RuPtAgTa (F-43m)

This crystal was built from RuPtAgAl (I-4m2; itself made from Co2NiAl by substitution) by replacing Al by Ta.

How was it computed?
Structure relaxed by PBEsol in a DFT program. Relaxed separately: the machine-learned potential PET-OMAD-S.

Computing times, on virtual CPUs of a shared Intel Xeon (Granite Rapids) server
Method | k-points | One run
PBEsol | 12×12×12 | 40 s on 1 CPU
r2SCAN | 12×12×12 | 30 s on 1 CPU
PET-OMAD-S | n/a | under 1 s on 1 CPU
One run is the wall time to compute the 4-atom cell from scratch, at fixed geometry with those k-points, plus any analysis of its bands, orbitals and charges, which differs between methods.

The plasma energy is the unscreened one, from the bands' slopes on the Fermi surface, which was sampled on a fine grid of its own, and not on the k-mesh. It is not the plasmon's energy, which is shifted by transitions between bands. Among metals that have been measured, Drude fits to optical data mostly come within 10% of such values for simple and noble metals. They are up to about 40% lower for transition metals and their compounds, and lower still for strongly correlated ones. Spin-orbit coupling can matter with Pt and Ta: in tests on metals with 5d elements, it lowered the plasma energy by 5% typically and 17% at most. The product ρλ of resistivity and mean free path follows from the Fermi surface alone, which was sampled on a fine grid of its own, and not on the k-mesh. It assumes one mean free path λ for all electrons, and gives neither ρ nor λ by itself. The smaller it is, the less resistivity a thin film's or wire's surfaces add. As a guide to real films it is rough: among metals that have been measured, fits to resistivity against thickness match it for some, and are larger for most, at times tenfold. Spin-orbit coupling can matter with Pt and Ta: in tests on W and Pt, it raised ρλ by 10 to 25%.

Where are the atoms?
The crystal is cubic (F-43m). Its primitive cell in fractional coordinates:
a, b, c = 4.44, 4.44, 4.44 Å; α, β, γ = 120°, 120°, 90°
Ta 0 0 0
Ru 0.75 0.25 0.5
Ag 0.5 0.5 0
Pt 0.25 0.75 0.5

What does the calculation predict?
Formation energy (eV/atom): PBEsol gives −0.147, PET-OMAD-S gives −0.095
Volume per atom (Å³): PBEsol gives 15.47, PET-OMAD-S gives 15.49
Drude plasma energy (mean over directions), in eV: PBEsol gives 2.93
Resistivity times mean free path, ρλ (mean over directions), in 10⁻¹⁶ Ω m²: PBEsol gives 34.01

It has no band gap in PBEsol, and the states at the Fermi level are mainly Ru d and Ta d.

What is known of its stability?
At 0 K, PBEsol finds an imaginary vibration in a supercell of 108 atoms, which may only come from too few k-points, though r2SCAN in a DFT program finds no imaginary vibration at the zone centre.